Relaxed structures: SnAu

The crystal structure of SnAu was changed from P63/mmc to CsCl type or CuPt type. The composition was held, and the atoms and the lattice relaxed within each structure's symmetry.

SnAu (P63/mmc), relaxed in OFR2 (VASP):
{"group": "P6_3/mmc", "cell": {"a": 4.329, "c": 5.562}, "sites": [["Au", "2a", 0, 0, 0], ["Sn", "2c", "1/3", "2/3", 0.25]]}

SnAu (P63/mmc), relaxed in HSE12 (VASP):
{"group": "P6_3/mmc", "cell": {"a": 4.351, "c": 5.568}, "sites": [["Au", "2a", 0, 0, 0], ["Sn", "2c", "1/3", "2/3", 0.25]]}

SnAu (P63/mmc), relaxed in LDA (SIESTA):
{"group": "P6_3/mmc", "cell": {"a": 4.31, "c": 5.523}, "sites": [["Au", "2a", 0, 0, 0], ["Sn", "2c", "1/3", "2/3", 0.25]]}

SnAu (Pm-3m), relaxed in r2SCAN (VASP):
{"group": "Pm-3m", "cell": {"a": 3.513}, "sites": [["Au", "1b", 0.5, 0.5, 0.5], ["Sn", "1a", 0, 0, 0]]}

SnAu (Pm-3m), relaxed in OFR2 (VASP):
{"group": "Pm-3m", "cell": {"a": 3.49}, "sites": [["Au", "1b", 0.5, 0.5, 0.5], ["Sn", "1a", 0, 0, 0]]}

SnAu (Pm-3m), relaxed in HSE12 (VASP):
{"group": "Pm-3m", "cell": {"a": 3.515}, "sites": [["Au", "1b", 0.5, 0.5, 0.5], ["Sn", "1a", 0, 0, 0]]}

SnAu (Pm-3m), relaxed in HSE06 (VASP):
{"group": "Pm-3m", "cell": {"a": 3.522}, "sites": [["Au", "1b", 0.5, 0.5, 0.5], ["Sn", "1a", 0, 0, 0]]}

SnAu (Pm-3m), relaxed in LDA (SIESTA):
{"group": "Pm-3m", "cell": {"a": 3.454}, "sites": [["Au", "1b", 0.5, 0.5, 0.5], ["Sn", "1a", 0, 0, 0]]}

SnAu (R-3m), unstable to distortion according to a learned potential, relaxed in r2SCAN (VASP):
{"group": "R-3m", "cell": {"a": 3.838, "c": 10.727}, "sites": [["Au", "3b", 0, 0, 0.5], ["Sn", "3a", 0, 0, 0]]}

SnAu (R-3m), unstable to distortion according to a learned potential, relaxed in OFR2 (VASP):
{"group": "R-3m", "cell": {"a": 3.814, "c": 10.66}, "sites": [["Au", "3b", 0, 0, 0.5], ["Sn", "3a", 0, 0, 0]]}

SnAu (R-3m), unstable to distortion according to a learned potential, relaxed in HSE12 (VASP) (doubtful: it relaxed to a cell whose proportions differ from the given one's by over 8%):
{"group": "R-3m", "cell": {"a": 3.59, "c": 11.917}, "sites": [["Au", "3b", 0, 0, 0.5], ["Sn", "3a", 0, 0, 0]]}

SnAu (R-3m), unstable to distortion according to a learned potential, relaxed in HSE06 (VASP) (doubtful: it relaxed to a cell whose proportions differ from the given one's by over 8%):
{"group": "R-3m", "cell": {"a": 3.629, "c": 11.825}, "sites": [["Au", "3b", 0, 0, 0.5], ["Sn", "3a", 0, 0, 0]]}
